Relaxed structures: Li2RhPtGa4

In strained Li2RhPtGa4, one Ga atom in 16 (14-fold site) was replaced by In or Sn. All runs used one cell of 32 atoms, in which the atoms and the lattice normal to the strained plane relaxed.

Li2RhPtGa4 (R-3m), under +2% of biaxial strain in the (0001) plane ({111} on the underlying cubic axes), relaxed in PBE:
{"group": "R-3m", "cell": {"a": 4.428, "c": 21.035}, "sites": [["Ga", "6c", 0, 0, 0.1231], ["Ga", "6c", 0, 0, 0.3727], ["Li", "6c", 0, 0, 0.2492], ["Pt", "3b", 0, 0, 0.5], ["Rh", "3a", 0, 0, 0]]}

In substituting for Ga (14-fold site) in Li2RhPtGa4 (R-3m), under +2% of biaxial strain in the (0001) plane ({111} on the underlying cubic axes), 1 in 16, relaxed in PBE:
{"group": "R3m", "cell": {"a": 8.855, "c": 21.19}, "sites": [["Ga", "3a", 0, 0, 0.1226], ["Ga", "3a", 0, 0, 0.628], ["Ga", "3a", 0, 0, 0.8769], ["Ga", "9b", 0.0004, 0.5002, 0.3726], ["Ga", "9b", 0.0024, 0.5012, 0.6267], ["Ga", "9b", 0.1669, 0.3339, 0.2105], ["Ga", "9b", 0.1676, 0.3351, 0.4567], ["In", "3a", 0, 0, 0.3728], ["Li", "3a", 0, 0, 0.2452], ["Li", "3a", 0, 0, 0.7508], ["Li", "9b", 0.0015, 0.5007, 0.2492], ["Li", "9b", 0.0092, 0.5046, 0.7516], ["Pt", "3a", 0, 0, 0.5043], ["Pt", "9b", 0.1677, 0.3353, 0.8332], ["Rh", "3a", 0, 0, 0.0001], ["Rh", "9b", 0.1719, 0.3439, 0.3327]]}

Sn substituting for Ga (14-fold site) in Li2RhPtGa4 (R-3m), under +2% of biaxial strain in the (0001) plane ({111} on the underlying cubic axes), 1 in 16, relaxed in PBE:
{"group": "R3m", "cell": {"a": 8.855, "c": 21.202}, "sites": [["Ga", "3a", 0, 0, 0.1225], ["Ga", "3a", 0, 0, 0.628], ["Ga", "3a", 0, 0, 0.8767], ["Ga", "9b", 0.001, 0.5005, 0.3724], ["Ga", "9b", 0.0051, 0.5025, 0.6261], ["Ga", "9b", 0.167, 0.334, 0.2107], ["Ga", "9b", 0.1688, 0.3376, 0.4573], ["Li", "3a", 0, 0, 0.2448], ["Li", "3a", 0, 0, 0.7502], ["Li", "9b", 0.0031, 0.5016, 0.2493], ["Li", "9b", 0.0102, 0.5051, 0.7517], ["Pt", "3a", 0, 0, 0.5039], ["Pt", "9b", 0.1684, 0.3368, 0.8329], ["Rh", "3a", 0, 0, 0.0001], ["Rh", "9b", 0.17, 0.34, 0.3332], ["Sn", "3a", 0, 0, 0.3731]]}
